Relaxed structures: CaLa3Pt2

One point defect at a time was put into CaLa3Pt2: La-on-Ca antisite; La vacancy (site 1 of 3); Ca-on-Pt antisite (next to 2 Ca and 5 La). The perfect cell has 24 atoms. Its lattice was held, and the atoms relaxed.

CaLa3Pt2 (Pmc21), relaxed in r2SCAN:
{"group": "Pmc2_1", "cell": {"a": 4.997, "b": 9.152, "c": 7.502}, "sites": [["Ca", "2a", 0, 0.0863, 0.0033], ["La", "2a", 0, 0.337, 0.3637], ["La", "2b", 0.5, 0.1568, 0.6539], ["La", "2b", 0.5, 0.4103, 0.0053], ["Pt", "2a", 0, 0.3394, 0.7565], ["Pt", "2b", 0.5, 0.1688, 0.2548]]}

A neutral La-on-Ca antisite in CaLa3Pt2 (Pmc21), 24-atom cell, relaxed in r2SCAN:
24
Lattice="-4.9972 0 -7.5015 4.9972 0 -7.5015 0 -9.1516 0" pbc="T T T"
La 0 -3.143 -13.985
Pt 0 -6.141 -13.28
Ca 0 -0.824 -11.283
La 0 -6.065 -10.286
Pt -2.548 -7.598 -9.391
Pt 2.548 -7.598 -9.391
Pt 0 -3.153 -9.396
La -2.487 -1.444 -8.643
La 2.487 -1.444 -8.643
Ca 0 -8.343 -7.542
La -2.436 -5.373 -7.546
La 2.436 -5.373 -7.546
La 0 -3.042 -6.436
Pt -2.534 -1.532 -5.655
Pt 2.534 -1.532 -5.655
Pt 0 -6.025 -5.649
La -2.472 -7.739 -4.902
La 2.472 -7.739 -4.902
La -2.494 -3.743 -3.789
La 2.494 -3.743 -3.789
Ca 0 -0.766 -3.746
La 0 -5.999 -2.713
Pt 0 -3.052 -1.914
La 0 -8.407 -0.075

A neutral La-on-Ca antisite in CaLa3Pt2 (Pmc21), 24-atom cell, relaxed in PBEsol:
24
Lattice="-4.9179 0 -7.3921 4.9179 0 -7.3921 0 -9.0195 0" pbc="T T T"
La 0 -3.093 -13.76
Pt 0 -6.032 -13.11
Ca 0 -0.787 -11.105
La 0 -5.989 -10.136
Pt -2.498 -7.516 -9.264
Pt 2.498 -7.516 -9.264
Pt 0 -3.14 -9.236
La -2.447 -1.445 -8.541
La 2.447 -1.445 -8.541
Ca 0 -8.251 -7.422
La -2.375 -5.267 -7.444
La 2.375 -5.267 -7.444
La 0 -2.985 -6.296
Pt -2.501 -1.485 -5.581
Pt 2.501 -1.485 -5.581
Pt 0 -5.928 -5.544
La -2.441 -7.603 -4.861
La 2.441 -7.603 -4.861
La -2.444 -3.719 -3.74
La 2.444 -3.719 -3.74
Ca 0 -0.703 -3.679
La 0 -5.925 -2.617
Pt 0 -3.004 -1.895
La 0 -8.326 -0.073

A neutral La vacancy (site 1 of 3) in CaLa3Pt2 (Pmc21), 24-atom cell, relaxed in r2SCAN:
23
Lattice="-4.9972 0 -7.5015 4.9972 0 -7.5015 0 -9.1516 0" pbc="T T T"
La 0 -3.139 -14.26
Pt 0 -5.769 -13.231
La -2.033 -4.012 -11.293
La 2.033 -4.012 -11.293
Ca 0 -0.88 -11.317
Pt -2.709 -7.729 -9.402
Pt 2.709 -7.729 -9.402
Pt 0 -3.099 -9.156
La -2.489 -1.491 -8.608
La 2.489 -1.491 -8.608
Ca 0 -8.24 -7.809
La -2.18 -5.355 -7.733
La 2.18 -5.355 -7.733
La 0 -3.009 -6.004
Pt 0 -6.107 -5.734
Pt -2.637 -1.623 -5.555
Pt 2.637 -1.623 -5.555
La -2.591 -7.624 -4.863
La 2.591 -7.624 -4.863
Ca 0 -0.566 -3.588
La 0 -5.966 -2.776
Pt 0 -3.104 -2.153
Ca 0 -8.202 -0.026

A neutral La vacancy (site 1 of 3) in CaLa3Pt2 (Pmc21), 24-atom cell, relaxed in PBEsol:
23
Lattice="-4.9179 0 -7.3921 4.9179 0 -7.3921 0 -9.0195 0" pbc="T T T"
La 0 -3.056 -14.09
Pt 0 -5.653 -13.064
La -2 -3.969 -11.157
La 2 -3.969 -11.157
Ca 0 -0.855 -11.124
Pt -2.644 -7.648 -9.268
Pt 2.644 -7.648 -9.268
Pt 0 -3.132 -8.995
La -2.447 -1.505 -8.522
La 2.447 -1.505 -8.522
Ca 0 -8.195 -7.597
La -2.119 -5.267 -7.622
La 2.119 -5.267 -7.622
La 0 -2.962 -5.839
Pt 0 -6.025 -5.601
Pt -2.601 -1.548 -5.498
Pt 2.601 -1.548 -5.498
La -2.584 -7.487 -4.791
La 2.584 -7.487 -4.791
Ca 0 -0.463 -3.539
La 0 -5.879 -2.674
Pt 0 -3.031 -2.219
Ca 0 -8.153 -0.008

A neutral Ca-on-Pt antisite (next to 2 Ca and 5 La) in CaLa3Pt2 (Pmc21), 24-atom cell, relaxed in r2SCAN:
24
Lattice="-4.9972 0 -7.5015 4.9972 0 -7.5015 0 -9.1516 0" pbc="T T T"
La -0.022 -3 -13.965
Pt 0.176 -5.964 -13.215
Ca -0.058 -0.708 -11.235
La -0.012 -5.981 -10.206
Pt -2.499 -7.655 -9.53
Pt -0.236 -3.202 -9.539
La 2.499 -2.134 -8.901
La -2.499 -1.539 -8.726
Ca 2.499 -8.266 -8.607
La -2.499 -5.343 -7.668
La 2.499 -5.248 -7.447
Ca -4.541 -8.463 -7.263
Ca -0.456 -8.463 -7.263
La 0.022 -3 -6.464
Pt 2.499 -1.185 -6.01
Pt -2.499 -1.286 -5.754
Pt -0.176 -5.964 -5.714
La 2.499 -7.563 -5.009
La -2.499 -7.563 -4.615
La -2.499 -3.782 -4.073
La 2.499 -3.618 -3.981
Ca 0.058 -0.708 -3.734
La 0.012 -5.981 -2.704
Pt 0.236 -3.202 -2.037

A neutral Ca-on-Pt antisite (next to 2 Ca and 5 La) in CaLa3Pt2 (Pmc21), 24-atom cell, relaxed in PBEsol:
24
Lattice="-4.9179 0 -7.3921 4.9179 0 -7.3921 0 -9.0195 0" pbc="T T T"
La -0.053 -2.991 -13.714
Pt 0.198 -5.938 -13.042
Ca -0.188 -0.632 -11.051
La -0.102 -5.935 -10.043
Pt -2.459 -7.773 -9.436
Pt -0.139 -3.169 -9.405
La 2.459 -1.845 -8.88
Ca 2.459 -7.848 -8.478
La -2.459 -1.661 -8.523
La -2.459 -5.359 -7.513
La 2.459 -4.924 -7.389
Ca -4.502 -8.46 -7.155
Ca -0.416 -8.46 -7.155
La 0.053 -2.991 -6.322
Pt 2.459 -1.084 -6.037
Pt -0.198 -5.938 -5.65
Pt -2.459 -1.299 -5.57
La 2.459 -7.332 -5.018
La -2.459 -7.519 -4.524
La -2.459 -3.786 -3.963
La 2.459 -3.556 -3.936
Ca 0.188 -0.632 -3.659
La 0.102 -5.935 -2.651
Pt 0.139 -3.169 -2.013
